Relaxed structures: Mn3Fe3Co2

In Mn3Fe3Co2, every Mn atom was replaced by V or Pt. Each began in the structure of Mn3Fe3Co2, and the atoms and the lattice relaxed within its symmetry.

Pt3Fe3Co2 (P-4m2), held on the lattice of Mn3Fe3Co2, spin-polarized, relaxed in PBEsol:
{"group": "P-4m2", "cell": {"a": 3.955, "c": 5.612}, "sites": [["Co", "1a", 0, 0, 0], ["Co", "1d", 0, 0, 0.5], ["Fe", "1c", 0.5, 0.5, 0.5], ["Fe", "2g", 0, 0.5, 0.737], ["Pt", "1b", 0.5, 0.5, 0], ["Pt", "2g", 0, 0.5, 0.2685]]}
